Relaxed structures: BaPbSn2O6

Hydrostatic pressure was applied to BaPbSn2O6. The atoms and the lattice relaxed at each pressure.

BaPbSn2O6 (Pmm2), at 4 GPa, relaxed in PBE (VASP):
{"group": "Pmm2", "cell": {"a": 4.134, "b": 8.246, "c": 4.134}, "sites": [["Ba", "1d", 0.5, 0.5, 0.4253], ["O", "1a", 0, 0, 0.9759], ["O", "1b", 0, 0.5, 0.927], ["O", "2g", 0, 0.2532, 0.4282], ["O", "2h", 0.5, 0.244, 0.9503], ["Pb", "1c", 0.5, 0, 0.352], ["Sn", "2g", 0, 0.2482, 0.9215]]}

BaPbSn2O6 (Pmm2), at 8 GPa, relaxed in PBE (VASP):
{"group": "Pmm2", "cell": {"a": 4.097, "b": 8.176, "c": 4.099}, "sites": [["Ba", "1d", 0.5, 0.5, 0.4259], ["O", "1a", 0, 0, 0.9726], ["O", "1b", 0, 0.5, 0.9268], ["O", "2g", 0, 0.2519, 0.4276], ["O", "2h", 0.5, 0.2446, 0.9473], ["Pb", "1c", 0.5, 0, 0.3617], ["Sn", "2g", 0, 0.248, 0.9216]]}

BaPbSn2O6 (Pmm2), at 16 GPa, relaxed in PBE (VASP):
{"group": "Pmm2", "cell": {"a": 4.037, "b": 8.059, "c": 4.039}, "sites": [["Ba", "1d", 0.5, 0.5, 0.4266], ["O", "1a", 0, 0, 0.9656], ["O", "1b", 0, 0.5, 0.9269], ["O", "2g", 0, 0.25, 0.4268], ["O", "2h", 0.5, 0.2454, 0.9422], ["Pb", "1c", 0.5, 0, 0.3786], ["Sn", "2g", 0, 0.2479, 0.9222]]}
